Relaxed structures: TlAlZr2O6

In TlAlZr2O6, every Al atom was replaced by Sc or In. Each began in the structure of TlAlZr2O6, and the atoms and the lattice relaxed within its symmetry.

TlInZr2O6 (Amm2), relaxed in PBEsol (VASP):
{"group": "Amm2", "cell": {"a": 7.212, "b": 6.102, "c": 9.05}, "sites": [["In", "2a", 0, 0, 0.8195], ["O", "2a", 0, 0, 0.5852], ["O", "2b", 0.5, 0, 0.5405], ["O", "8f", 0.2089, 0.2391, 0.848], ["Tl", "2b", 0.5, 0, 0.946], ["Zr", "4c", 0.2399, 0, 0.4653]]}

TlScZr2O6 (Amm2), held on the lattice of TlAlZr2O6, relaxed in PBEsol (VASP):
{"group": "Amm2", "cell": {"a": 7.33, "b": 5.723, "c": 8.469}, "sites": [["O", "2a", 0, 0, 0.5917], ["O", "2b", 0.5, 0, 0.5541], ["O", "8f", 0.2083, 0.2378, 0.8393], ["Sc", "2a", 0, 0, 0.8241], ["Tl", "2b", 0.5, 0, 0.9356], ["Zr", "4c", 0.2425, 0, 0.4757]]}
